Relaxed structures: Ba3Ni2O6

Films of Ba3Ni2O6 with (101) faces were cut to different thicknesses. Each has the bulk's composition, and bare surfaces. Indices refer to the conventional cell of the ordered crystal (I4/mmm). The in-plane lattice was held at the bulk's, and all atoms relaxed.

The (101) surface of Ba3Ni2O6 (I4/mmm), 3.8 Å film, spin-polarized, relaxed in r2SCAN:
11
Lattice="3.9008 0 0 -1.9503 10.9674 0 0 0 16.1272" pbc="T T F"
O 0 1.686 6.723
Ni 1.95 1.954 6.99
Ba 1.95 6.299 7.21
O 1.95 3.763 7.315
O 0 8.501 7.535
Ba 1.95 10.271 8.064
O 1.95 1.074 8.592
O 0 5.813 8.812
Ba 0 3.276 8.917
Ni 0 7.622 9.138
O 1.95 7.889 9.404

The (101) surface of Ba3Ni2O6 (I4/mmm), 3.8 Å film, spin-polarized, relaxed in PBEsol:
11
Lattice="3.8585 0 0 -1.9292 10.83 0 0 0 16.1272" pbc="T T F"
O 0 1.656 6.724
Ni 1.929 1.923 7.001
Ba 1.929 6.226 7.221
O 1.929 3.729 7.316
O 0 8.398 7.524
Ba 1.929 10.143 8.064
O 1.929 1.057 8.603
O 0 5.726 8.811
Ba 0 3.23 8.906
Ni 0 7.532 9.126
O 1.929 7.799 9.403

The (101) surface of Ba3Ni2O6 (I4/mmm), 7.6 Å film, spin-polarized, relaxed in r2SCAN:
22
Lattice="3.9008 0 0 -1.9503 10.9674 0 0 0 19.924" pbc="T T F"
O 0 1.651 6.374
Ni 1.95 2.063 6.706
O 1.95 3.827 7.077
Ba 1.95 6.487 7.402
O 0 8.357 7.746
Ba 1.95 10.342 7.938
O 1.95 1.154 8.457
Ba 0 3.158 8.828
O 0 5.9 9.105
Ni 0 7.839 9.54
O 1.95 8.176 9.626
O 0 0.703 10.298
Ni 1.95 1.04 10.385
O 1.95 2.979 10.819
Ba 1.95 5.721 11.096
O 0 7.725 11.467
Ba 1.95 9.505 11.986
O 1.95 0.522 12.178
Ba 0 2.392 12.522
O 0 5.052 12.847
Ni 0 6.816 13.218
O 1.95 7.228 13.55

The (101) surface of Ba3Ni2O6 (I4/mmm), 7.6 Å film, spin-polarized, relaxed in PBEsol (doubtful):
22
Lattice="3.8585 0 0 -1.9292 10.83 0 0 0 19.924" pbc="T T F"
O 0 1.775 6.549
Ni 1.929 2.082 6.799
O 1.929 3.852 7.12
Ba 1.929 6.374 7.422
O 0 8.27 7.758
Ba 1.929 10.2 7.967
O 1.929 1.11 8.445
Ba 0 3.16 8.835
O 0 5.825 9.114
Ni 0 7.748 9.546
O 1.929 8.09 9.632
O 0 0.678 10.292
Ni 1.929 1.02 10.378
O 1.929 2.943 10.81
Ba 1.929 5.608 11.089
O 0 7.658 11.479
Ba 1.929 9.398 11.957
O 1.929 0.498 12.166
Ba 0 2.394 12.502
O 0 4.916 12.804
Ni 0 6.686 13.125
O 1.929 6.993 13.375

The (101) surface of Ba3Ni2O6 (I4/mmm), 11.4 Å film, spin-polarized, relaxed in r2SCAN:
33
Lattice="3.9008 0 0 -1.9503 10.9674 0 0 0 23.7208" pbc="T T F"
O 0 1.637 6.372
Ni 1.95 2.061 6.698
O 1.95 3.821 7.025
Ba 1.95 6.481 7.401
O 0 8.361 7.754
Ba 1.95 10.345 7.911
O 1.95 1.139 8.43
Ba 0 3.2 8.828
O 0 5.897 9.099
Ni 0 7.808 9.532
O 1.95 8.115 9.572
O 0 0.77 10.246
Ni 1.95 1.116 10.352
O 1.95 3.037 10.724
Ba 1.95 5.77 11.165
O 0 7.701 11.502
Ba 1.95 9.575 11.86
O 1.95 0.482 12.219
Ba 0 2.414 12.556
O 0 5.146 12.997
Ni 0 7.068 13.369
O 1.95 7.413 13.475
O 0 0.069 14.149
Ni 1.95 0.375 14.188
O 1.95 2.286 14.621
Ba 1.95 4.983 14.892
O 0 7.045 15.29
Ba 1.95 8.806 15.81
O 0 10.79 15.967
Ba 0 1.702 16.32
O 0 4.362 16.696
Ni 0 6.122 17.023
O 1.95 6.546 17.349

The (101) surface of Ba3Ni2O6 (I4/mmm), 11.4 Å film, spin-polarized, relaxed in PBEsol (doubtful):
33
Lattice="3.8585 0 0 -1.9292 10.83 0 0 0 23.7208" pbc="T T F"
O 0 1.75 6.541
Ni 1.929 2.079 6.797
O 1.929 3.848 7.09
Ba 1.929 6.382 7.421
O 0 8.268 7.757
Ba 1.929 10.21 7.965
O 1.929 1.127 8.44
Ba 0 3.2 8.845
O 0 5.833 9.133
Ni 0 7.727 9.546
O 1.929 8.039 9.586
O 0 0.778 10.264
Ni 1.929 1.113 10.369
O 1.929 3.006 10.756
Ba 1.929 5.707 11.167
O 0 7.612 11.505
Ba 1.929 9.455 11.86
O 1.929 0.469 12.216
Ba 0 2.374 12.554
O 0 5.074 12.964
Ni 0 6.967 13.352
O 1.929 7.303 13.457
O 0 0.042 14.135
Ni 1.929 0.354 14.175
O 1.929 2.247 14.588
Ba 1.929 4.881 14.876
O 0 6.954 15.281
Ba 1.929 8.701 15.756
O 0 10.643 15.964
Ba 0 1.699 16.3
O 0 4.233 16.631
Ni 0 6.001 16.923
O 1.929 6.33 17.18
